Relaxed structures: GaAlP2

One point defect at a time was put into GaAlP2: P-on-Al antisite; Al-on-P antisite (next to 1 Al and 3 Ga); Ga-on-P antisite (next to 1 Al and 3 Ga). The perfect cell has 28 atoms. Its lattice was held, and the atoms relaxed.

A neutral P-on-Al antisite in GaAlP2 (R3m), 28-atom cell, relaxed in PBE (VASP):
{"group": "R3", "cell": {"a": 10.301, "c": 19.069}, "sites": [["Al", "9b", 0.045, 0.2357, 0.0239], ["Al", "9b", 0.1415, 0.7106, 0.3569], ["Ga", "3a", 0, 0, 0.8563], ["Ga", "9b", 0.0475, 0.2383, 0.5226], ["Ga", "9b", 0.1417, 0.7147, 0.8583], ["P", "3a", 0, 0, 0.2346], ["P", "3a", 0, 0, 0.3589], ["P", "3a", 0, 0, 0.7315], ["P", "9b", 0.0466, 0.2373, 0.8991], ["P", "9b", 0.0506, 0.2477, 0.3975], ["P", "9b", 0.1424, 0.7117, 0.7326], ["P", "9b", 0.1434, 0.7136, 0.232]]}

A neutral Ga-on-P antisite (next to 1 Al and 3 Ga) in GaAlP2 (R3m), 28-atom cell, spin-polarized, relaxed in PBE (VASP):
{"group": "R3", "cell": {"a": 10.301, "c": 19.069}, "sites": [["Al", "3a", 0, 0, 0.3648], ["Al", "9b", 0.0481, 0.2371, 0.0242], ["Al", "9b", 0.1432, 0.7137, 0.3562], ["Ga", "3a", 0, 0, 0.2302], ["Ga", "3a", 0, 0, 0.8566], ["Ga", "9b", 0.0446, 0.238, 0.524], ["Ga", "9b", 0.1367, 0.7165, 0.8569], ["P", "3a", 0, 0, 0.7316], ["P", "9b", 0.0456, 0.2351, 0.8994], ["P", "9b", 0.0481, 0.2407, 0.3987], ["P", "9b", 0.142, 0.7152, 0.7312], ["P", "9b", 0.1426, 0.7105, 0.2316]]}
